Orthorhombic BaCaMg4P4 from first principles

This crystal was derived from BaMg2Sb2 (I4/mmm) by making a 2 + 2 superlattice of Ba and Ca (110) planes (on the ordered crystal's own axes), then replacing Sb by P.

Method
VASP relaxed the cell in HSE06, with PBE PAW potentials (Mg, P, Ca_sv, Ba_sv_GW), a 520 eV cutoff, Gaussian smearing of 0.1 eV, 25% exact exchange screened at 0.2 1/Å, and energies, forces and stresses corrected to twice the k-points along each axis by r2SCAN's change. A copy was also relaxed with r2SCAN (VASP).

Computing times, on virtual CPUs of a shared Intel Xeon server
Method | k-points | One run
HSE06 (VASP) | 2×2×1 | 4.1 min on 8 CPUs
r2SCAN (VASP) | 5×5×3 | 4.2 min on 8 CPUs
One run is the wall time to compute the 20-atom cell from scratch, at fixed geometry with those k-points, plus any analysis of its bands, orbitals and charges, which differs between methods. Semilocal runs correct the energies, forces and stresses of HSE06 (VASP) for a coarse k-mesh, and a single run's time leaves them out.

A machine-learned potential finds that this structure, once disturbed, distorts and gains at least 46 meV per atom. The formation energy's elemental references include orthorhombic P. The HSE06 k-mesh is coarse, which can put its gap about 0.1 eV off.

Properties
Band gap (eV): HSE06 gives 1.22, r2SCAN gives 1.01
Formation energy (eV/atom): HSE06 gives −0.928, r2SCAN gives −0.990
Volume per atom (Å³): HSE06 gives 22.70, r2SCAN gives 22.85
Harmonic-mean electron mass (m_e): r2SCAN gives 0.309

In HSE06 the gap is indirect. PBEsol in the program VASP disagrees on the band gap, giving 0.42 eV.

Stability
At 0 K, the machine-learned potential PET-MAD-S 1.6 finds it unstable, with imaginary vibration at the zone centre (down to 64i cm⁻¹).

Structure
The crystal is orthorhombic (Cmme). Its primitive cell in extended XYZ format, in Å:
20
Lattice="5.8812 0 0 -2.9406 6.5674 0 0 0 11.753" pbc="T T T"
Mg 1.47 3.284 1.469
Mg 1.47 3.284 7.346
Mg -1.47 3.284 4.373
Mg -1.47 3.284 10.318
Mg -1.47 3.284 1.469
Mg -1.47 3.284 7.346
Mg 1.47 3.284 4.373
Mg 1.47 3.284 10.318
P 0 4.827 0.059
P 0 4.761 5.832
P 2.941 4.827 2.88
P 2.941 4.761 8.86
P 2.941 1.74 0.059
P 2.941 1.806 5.832
P 0 1.74 2.88
P 0 1.806 8.86
Ca 0 0 0.19
Ca 2.941 0 2.748
Ba 0 0 5.803
Ba 2.941 0 8.889